Relaxed structures: SrMoO4

One point defect at a time was put into SrMoO4: O vacancy; Sr vacancy. The perfect cell has 24 atoms. Its lattice was held, and the atoms relaxed.

SrMoO4 (I41/a), relaxed in PBE:
{"group": "I4_1/a", "origin": 2, "cell": {"a": 5.463, "c": 12.193}, "sites": [["Mo", "4a", 0, 0.25, 0.125], ["O", "16f", 0.1335, 0.4879, 0.2055], ["Sr", "4b", 0, 0.25, 0.625]]}

A neutral Sr vacancy in SrMoO4 (I41/a), 24-atom cell, spin-polarized, relaxed in PBE:
23
Lattice="-2.7317 -2.7317 -6.0963 2.7317 2.7317 -6.0963 5.4635 -5.4635 0" pbc="T T T"
O 3.835 -4.619 -10.137
O 1.682 -0.895 -10.013
Sr 5.517 -2.892 -9.199
Sr -0.084 -2.598 -9.105
O 3.45 -6.615 -8.17
O 1.979 1.224 -8.187
O 1.873 -4.101 -8.137
O 3.671 -1.328 -8.014
O 4.679 -4.179 -7.075
O 0.826 -1.279 -7.062
Sr 2.72 -2.758 -6.071
Mo 0.001 -0.009 -6.083
Mo 5.375 0.029 -6.102
O 1.296 -4.772 -5.185
O 4.245 -6.22 -5.069
O 4.087 -0.706 -5.101
O 1.187 0.73 -5.004
O 4.065 -3.486 -4.02
O 1.382 -1.996 -3.969
Mo 0.124 -2.757 -2.951
Mo 5.342 -2.675 -3.045
O 3.26 -3.972 -1.143
O 1.972 -1.434 -1.016
